Relaxed structures: Mg4Zn3O7

Biaxial strain was applied to Mg4Zn3O7 in the (0001) plane. Positive strain is tensile. Indices refer to the conventional cell of the ordered crystal (R-3m). On the cubic axes of the simpler crystal in which Mg and Zn aren't told apart, (0001) is of the type {111}. The atoms and the rest of the lattice relaxed, so that the only stress is the imposed one.

Mg4Zn3O7 (R-3m), -1.2% biaxial strain in the (0001) plane, relaxed in r2SCAN:
{"group": "R-3m", "cell": {"a": 2.957, "c": 51.66}, "sites": [["Mg", "6c", 0, 0, 0.1431], ["Mg", "6c", 0, 0, 0.4294], ["O", "3b", 0, 0, 0.5], ["O", "6c", 0, 0, 0.073], ["O", "6c", 0, 0, 0.2137], ["O", "6c", 0, 0, 0.3576], ["Zn", "3a", 0, 0, 0], ["Zn", "6c", 0, 0, 0.2849]]}

Mg4Zn3O7 (R-3m), -1.2% biaxial strain in the (0001) plane, relaxed in PBE:
{"group": "R-3m", "cell": {"a": 2.995, "c": 52.329}, "sites": [["Mg", "6c", 0, 0, 0.1432], ["Mg", "6c", 0, 0, 0.4295], ["O", "3b", 0, 0, 0.5], ["O", "6c", 0, 0, 0.0732], ["O", "6c", 0, 0, 0.2137], ["O", "6c", 0, 0, 0.3577], ["Zn", "3a", 0, 0, 0], ["Zn", "6c", 0, 0, 0.2847]]}

Mg4Zn3O7 (R-3m), +1.2% biaxial strain in the (0001) plane, relaxed in r2SCAN:
{"group": "R-3m", "cell": {"a": 3.029, "c": 50.998}, "sites": [["Mg", "6c", 0, 0, 0.143], ["Mg", "6c", 0, 0, 0.429], ["O", "3b", 0, 0, 0.5], ["O", "6c", 0, 0, 0.0726], ["O", "6c", 0, 0, 0.214], ["O", "6c", 0, 0, 0.3574], ["Zn", "3a", 0, 0, 0], ["Zn", "6c", 0, 0, 0.2852]]}

Mg4Zn3O7 (R-3m), +1.2% biaxial strain in the (0001) plane, relaxed in PBE:
{"group": "R-3m", "cell": {"a": 3.068, "c": 51.667}, "sites": [["Mg", "6c", 0, 0, 0.1431], ["Mg", "6c", 0, 0, 0.4291], ["O", "3b", 0, 0, 0.5], ["O", "6c", 0, 0, 0.0728], ["O", "6c", 0, 0, 0.2139], ["O", "6c", 0, 0, 0.3575], ["Zn", "3a", 0, 0, 0], ["Zn", "6c", 0, 0, 0.285]]}

Mg4Zn3O7 (R-3m), +2.4% biaxial strain in the (0001) plane, relaxed in r2SCAN:
{"group": "R-3m", "cell": {"a": 3.065, "c": 50.669}, "sites": [["Mg", "6c", 0, 0, 0.143], ["Mg", "6c", 0, 0, 0.4289], ["O", "3b", 0, 0, 0.5], ["O", "6c", 0, 0, 0.0724], ["O", "6c", 0, 0, 0.2141], ["O", "6c", 0, 0, 0.3574], ["Zn", "3a", 0, 0, 0], ["Zn", "6c", 0, 0, 0.2853]]}

Mg4Zn3O7 (R-3m), +2.4% biaxial strain in the (0001) plane, relaxed in PBE:
{"group": "R-3m", "cell": {"a": 3.104, "c": 51.338}, "sites": [["Mg", "6c", 0, 0, 0.143], ["Mg", "6c", 0, 0, 0.429], ["O", "3b", 0, 0, 0.5], ["O", "6c", 0, 0, 0.0726], ["O", "6c", 0, 0, 0.214], ["O", "6c", 0, 0, 0.3574], ["Zn", "3a", 0, 0, 0], ["Zn", "6c", 0, 0, 0.2852]]}

Mg4Zn3O7 (R-3m), +2.4% biaxial strain in the (0001) plane, other dimensions held, relaxed in r2SCAN:
{"group": "R-3m", "cell": {"a": 3.065, "c": 51.33}, "sites": [["Mg", "6c", 0, 0, 0.143], ["Mg", "6c", 0, 0, 0.4289], ["O", "3b", 0, 0, 0.5], ["O", "6c", 0, 0, 0.0724], ["O", "6c", 0, 0, 0.2141], ["O", "6c", 0, 0, 0.3574], ["Zn", "3a", 0, 0, 0], ["Zn", "6c", 0, 0, 0.2853]]}

Mg4Zn3O7 (R-3m), +2.4% biaxial strain in the (0001) plane, other dimensions held, relaxed in PBE:
{"group": "R-3m", "cell": {"a": 3.104, "c": 51.997}, "sites": [["Mg", "6c", 0, 0, 0.143], ["Mg", "6c", 0, 0, 0.429], ["O", "3b", 0, 0, 0.5], ["O", "6c", 0, 0, 0.0726], ["O", "6c", 0, 0, 0.214], ["O", "6c", 0, 0, 0.3574], ["Zn", "3a", 0, 0, 0], ["Zn", "6c", 0, 0, 0.2851]]}
